Relaxed structures: GeSn2Se2Te

In GeSn2Se2Te, every Ge atom was replaced by Mg or Cd. Each began in the structure of GeSn2Se2Te, and the atoms and the lattice relaxed within its symmetry.

GeSn2Se2Te (Fmm2), relaxed in OFR2 (VASP):
{"group": "Fmm2", "cell": {"a": 5.934, "b": 17.872, "c": 5.971}, "sites": [["Ge", "4a", 0, 0, 0.239], ["Se", "8c", 0, 0.158, 0.2597], ["Sn", "8c", 0, 0.17, 0.731], ["Te", "4a", 0, 0, 0.7679]]}

GeSn2Se2Te (Fmm2), relaxed in LDA (SIESTA):
{"group": "Fmm2", "cell": {"a": 5.944, "b": 17.886, "c": 5.956}, "sites": [["Ge", "4a", 0, 0, 0.2396], ["Se", "8c", 0, 0.1591, 0.2543], ["Sn", "8c", 0, 0.1704, 0.7408], ["Te", "4a", 0, 0, 0.7584]]}

MgSn2Se2Te (Fmm2), unstable to distortion according to a learned potential, relaxed in OFR2 (VASP):
{"group": "Fmm2", "cell": {"a": 5.938, "b": 17.816, "c": 5.937}, "sites": [["Mg", "4a", 0, 0, 0.2493], ["Se", "8c", 0, 0.1561, 0.2505], ["Sn", "8c", 0, 0.169, 0.7562], ["Te", "4a", 0, 0, 0.7491]]}

MgSn2Se2Te (Fmm2), unstable to distortion according to a learned potential, relaxed in LDA (SIESTA):
{"group": "Fmm2", "cell": {"a": 5.943, "b": 17.803, "c": 5.946}, "sites": [["Mg", "4a", 0, 0, 0.2487], ["Se", "8c", 0, 0.1573, 0.2486], ["Sn", "8c", 0, 0.1695, 0.7466], ["Te", "4a", 0, 0, 0.7489]]}

CdSn2Se2Te (I4/mmm), unstable to distortion according to a learned potential, relaxed in OFR2 (VASP):
{"group": "I4/mmm", "cell": {"a": 4.2, "c": 18.123}, "sites": [["Cd", "2b", 0, 0, 0.5], ["Se", "4e", 0, 0, 0.3342], ["Sn", "4e", 0, 0, 0.1709], ["Te", "2a", 0, 0, 0]]}

CdSn2Se2Te (I4/mmm), unstable to distortion according to a learned potential, relaxed in LDA (SIESTA):
{"group": "I4/mmm", "cell": {"a": 4.198, "c": 17.983}, "sites": [["Cd", "2b", 0, 0, 0.5], ["Se", "4e", 0, 0, 0.3363], ["Sn", "4e", 0, 0, 0.1701], ["Te", "2a", 0, 0, 0]]}

CdSn2Se2Te (Fmm2), held on the lattice of GeSn2Se2Te, relaxed in PBEsol (VASP):
{"group": "Fmm2", "cell": {"a": 5.928, "b": 17.849, "c": 5.946}, "sites": [["Cd", "4a", 0, 0, 0.2482], ["Se", "8c", 0, 0.1648, 0.248], ["Sn", "8c", 0, 0.171, 0.7478], ["Te", "4a", 0, 0, 0.7482]]}

CdSn2Se2Te (Fmm2), held on the lattice of GeSn2Se2Te, relaxed in OFR2 (VASP):
{"group": "Fmm2", "cell": {"a": 5.932, "b": 17.869, "c": 5.98}, "sites": [["Cd", "4a", 0, 0, 0.2483], ["Se", "8c", 0, 0.1645, 0.2486], ["Sn", "8c", 0, 0.1708, 0.7471], ["Te", "4a", 0, 0, 0.7485]]}

CdSn2Se2Te (started in Fmm2), held on the lattice of GeSn2Se2Te, relaxed in LDA (SIESTA):
{"group": "Fmmm", "cell": {"a": 5.942, "b": 5.966, "c": 17.882}, "sites": [["Cd", "4b", 0, 0, 0.5], ["Se", "8i", 0, 0, 0.3369], ["Sn", "8i", 0, 0, 0.1702], ["Te", "4a", 0, 0, 0]]}
